Crystal record: SrCdZnAs2 (P3m1)

The starting structure is that of SrZn2Sb2 (P-3m1), with Sb replaced by As and half of the Zn replaced by Cd in one ordered arrangement.

PBEsol: plane-wave DFT (our DFT code), gave the structure
HSE06@PBE: hybrid DFT (GPAW), at the PBEsol geometry
PET-OMAD-S: machine-learned potential, relaxed for itself
GLLB-SC: DFT with a model potential (GPAW), at the PBEsol geometry

Computing times, on virtual CPUs of a shared Intel Xeon (Granite Rapids) server
Method | k-points | One run
PBEsol (our DFT code) | 6×6×3 | not given
GLLB-SC (GPAW) | 6×6×3 | 59 s on 1 CPU
HSE06@PBE (GPAW) | 4×4×2 | 49 s on 2 CPUs
PET-OMAD-S | n/a | under 1 s on 1 CPU
One run is the wall time to compute the 5-atom cell from scratch, at fixed geometry with those k-points, plus any analysis of its bands, orbitals and charges, which differs between methods.

{"space_group": "P3m1 (No. 156)", "abc_angstrom": [4.32, 4.32, 7.27], "angles": [90, 90, 120], "sites": [["Zn", "1b", 0.3333, 0.6667, 0.3678], ["As", "1a", 0, 0, 0.2591], ["As", "1b", 0.3333, 0.6667, 0.7435], ["Sr", "1c", 0.6667, 0.3333, 0.0007], ["Cd", "1a", 0, 0, 0.629]]}

Property | Method and value
Band gap (eV) | PBEsol gives 0.14, HSE06@PBE gives 0.78, GLLB-SC gives 0.53
Formation energy (eV/atom) | PBEsol gives −0.608, PET-OMAD-S gives −0.612
Volume per atom (Å³) | PBEsol gives 23.50, PET-OMAD-S gives 23.56
Bulk modulus (GPa) | PBEsol gives 56, PET-OMAD-S gives 54
Harmonic-mean electron mass (m_e) | GLLB-SC gives 0.117
Harmonic-mean hole mass (m_e) | GLLB-SC gives 0.14
Shear modulus (GPa) | PBEsol gives 26, PET-OMAD-S gives 28
Highest TO phonon at Γ (cm⁻¹) | PBEsol gives 191, PET-OMAD-S gives 192

The PBEsol gap is so narrow that the bands may be crossed or inverted.

At 0 K, PBEsol finds no imaginary vibration at the zone centre.